SrLa4Te5 (I4/mmm)

The starting structure is a calculated one from the Alexandria database (agm003652859).

Structure relaxed by r2SCAN in our DFT code. Also run on that structure: the hybrid HSE06 (our DFT code). Relaxed separately: PBEsol (our DFT code).

Computing times, on virtual CPUs of a shared AMD EPYC server
Method | k-points | One run
r2SCAN (our DFT code) | 7×7×7 | 1.9 min on 1 CPU
r2SCAN (VASP) | 7×7×7 | not given
PBEsol (our DFT code) | 7×7×7 | 73 s on 1 CPU
HSE06 (our DFT code) | 7×7×7 | 50 s on 16 CPUs
HSEsol (our DFT code) | 7×7×7 | 45 s on 16 CPUs
One run is the wall time to compute the 10-atom cell from scratch, at fixed geometry with those k-points, plus any analysis of its bands, orbitals and charges, which differs between methods.

HSE06 tends to make a metal's bands too wide and its moments too large, so a GGA is often nearer to measurement. The density of states is a broadened average over interpolated bands, and can be 20% or more from the value at the Fermi level itself.

Property | Method and value
Formation energy (eV/atom) | r2SCAN gives −1.867, PBEsol gives −1.620
Volume per atom (Å³) | r2SCAN gives 34.73, PBEsol gives 33.08
Bulk modulus (GPa) | PBEsol gives 56
Density of states at E_F (states/eV per atom) | r2SCAN gives 0.61, HSE06 gives 0.49, PBEsol gives 0.61
Shear modulus (GPa) | PBEsol gives 25
Highest phonon at Γ (cm⁻¹) | PBEsol gives 154

It has no band gap in r2SCAN. It has none in HSE06 or HSEsol either.

At 0 K, PBEsol finds no imaginary vibration at the zone centre.

The crystal is tetragonal (I4/mmm). Its primitive cell in JSON:
{"lattice_angstrom": [[0.0, -4.6071, 0.0], [-4.6071, 0.0, 0.0], [2.3036, -2.3036, -16.3632]], "species": ["Sr", "Te", "Te", "Te", "Te", "Te", "La", "La", "La", "La"], "fractional": [[0.0, 0.0, 0.0], [0.5, 0.5, 0.0], [0.1004, 0.8996, 0.7993], [0.8996, 0.1004, 0.2007], [0.2996, 0.7004, 0.4009], [0.7004, 0.2996, 0.5991], [0.2006, 0.7994, 0.5988], [0.7994, 0.2006, 0.4012], [0.398, 0.602, 0.204], [0.602, 0.398, 0.796]]}